NbW5Mo2 (I4/mmm)

The starting structure is a calculated one from the Alexandria database (agm003471475).

We optimised the atoms and lattice with plane-wave r2SCAN in our DFT code, keeping the symmetry. For comparison we relaxed it with the hybrid HSE06 (our DFT code) and PBEsol (our DFT code).

Computing times, on virtual CPUs of a shared AMD EPYC server
Method | k-points | One run
r2SCAN (our DFT code) | 9×9×9 | 37 s on 1 CPU
PBEsol (our DFT code) | 9×9×9 | 36 s on 1 CPU
rMS-RPBEl (VASP) | 9×9×9 | not given
r2SCAN+SOC (our DFT code) | 9×9×9 | 2.7 min on 12 CPUs
HSE06 (our DFT code) | 7×7×7 | 48 s on 8 CPUs
PBEsol+DMFT (w2dynamics) | 8×8×8 | not given
One run is the wall time to compute the 8-atom cell from scratch, at fixed geometry with those k-points, plus any analysis of its bands, orbitals and charges, which differs between methods. DMFT's k-points and times are for primitive cells, which can have fewer atoms, and one run covers its bands and all the iterations of its loop.

The resistivity is only the part that phonons cause in a perfect, ordered crystal, by the Boltzmann equation with harmonic phonons and no thermal expansion. In tests, half of 74 compounds measured 1.1 to 2 times r2SCAN's value, or 1.2 to 2.1 times PBEsol's, in part from their defects. A quarter measured more, carbides often several times as much, and a few about a third less than was computed. Spin-orbit coupling is left out, and can matter with W: in tests with Ta, W, Re, Ir and Pt, leaving it out put the resistivity 4 to 36% low. The mean over directions is the inverse of the mean conductivity, and is near a polycrystal's value. HSE06 tends to make a metal's bands too wide and its moments too large, so a GGA is often nearer to measurement.

The crystal is tetragonal (I4/mmm). Its primitive cell in extended XYZ format, in Å:
8
Lattice="-3.1787 3.1787 3.1792 3.1787 -3.1787 3.1792 3.1787 3.1787 -3.1792" pbc="T T T"
Nb 0 0 0
Mo 0 3.179 0
Mo 3.179 0 0
W 0 0 3.179
W 1.589 1.589 1.59
W -1.589 1.589 1.59
W 1.589 1.589 -1.59
W 1.589 -1.589 1.59

At 0 K, r2SCAN finds no imaginary vibration in a supercell of 64 atoms.

Formation energy (eV/atom): r2SCAN gives −0.031, HSE06 gives −0.044, PBEsol gives −0.036
Volume per atom (Å³): r2SCAN gives 16.06, HSE06 gives 15.89, PBEsol gives 15.79
Resistivity from phonons at 300 K (mean over directions), in μΩ cm: r2SCAN gives 4.59, PBEsol gives 4.38
Bulk modulus (GPa): HSE06 gives 305, PBEsol gives 294

It has no band gap in r2SCAN, and the states at the Fermi level are mainly W d and Mo d. It has none in HSE06 either. Dynamical mean-field theory (PBEsol+DMFT in w2dynamics; U = 3.2 eV and J = 0.53 eV on Mo d; U = 3 eV and J = 0.48 eV on Nb d) describes the paramagnet at 600 K. Such results depend on U and J. The paramagnet is a Fermi liquid. It has a mass enhancement of 1.0 and no large unscreened d moment.